LaYAl2Se6 (R32)

This crystal was modelled from LaYAl2O6 (R32; itself made from LaAlO3 by substitution) by replacing O by Se.

Method
Structure relaxed by PBEsol in the program VASP. Also run on that structure: the hybrid HSE06@PBE (GPAW). Relaxed separately: the machine-learned potential SevenNet-l3i5.

Computing times, on virtual CPUs of a shared server
Method | k-points | One run
PBEsol (VASP) | 5×5×5 | not given
HSE06@PBE (GPAW) | 3×3×3 | 5.8 min on 4 CPUs
SevenNet-l3i5 | n/a | under 1 s on 1 CPU
One run is the wall time to compute the 10-atom cell from scratch, at fixed geometry with those k-points, plus any analysis of its bands, orbitals and charges, which differs between methods.

A machine-learned potential finds that this structure, once disturbed, distorts and gains at least 63 meV per atom.

Structure
The crystal is trigonal (R32). Its primitive cell in extended XYZ format, in Å:
10
Lattice="5.2529 2.0437 3.5399 5.2529 -4.0875 0 5.2529 2.0437 -3.5399" pbc="T T T"
Se 5.253 2.044 0.728
Se 5.253 -0.392 -2.134
Se 5.253 -1.652 1.406
Se 7.879 0 2.904
Se 7.879 -2.515 -1.452
Se 7.879 2.515 -1.452
Al 11.816 0 0
Al 3.943 0 0
Y 0 0 0
La 7.879 0 0

La has 3 Se at 2.90 Å; Y has 3 Se at 2.81 Å; Al has 6 Se at 2.51 to 2.53 Å.

Properties
Property | Method and value
Band gap (eV) | PBEsol gives 0.66, HSE06@PBE gives 1.49
Formation energy (eV/atom) | PBEsol gives −1.255, SevenNet-l3i5 gives −1.233
Volume per atom (Å³) | PBEsol gives 22.80, SevenNet-l3i5 gives 23.89
Harmonic-mean electron mass (m_e) | PBEsol gives 0.782
Harmonic-mean hole mass (m_e) | PBEsol gives 0.29
Highest TO phonon at Γ (cm⁻¹) | PBEsol gives 314, SevenNet-l3i5 gives 284

In PBEsol the gap is direct; the valence edge is mainly Se p. r2SCAN in the program GPAW has no result, as it didn't converge within the allowed steps.

Stability
At 0 K, PBEsol finds it unstable, with imaginary vibration at the zone centre (down to 95i cm⁻¹).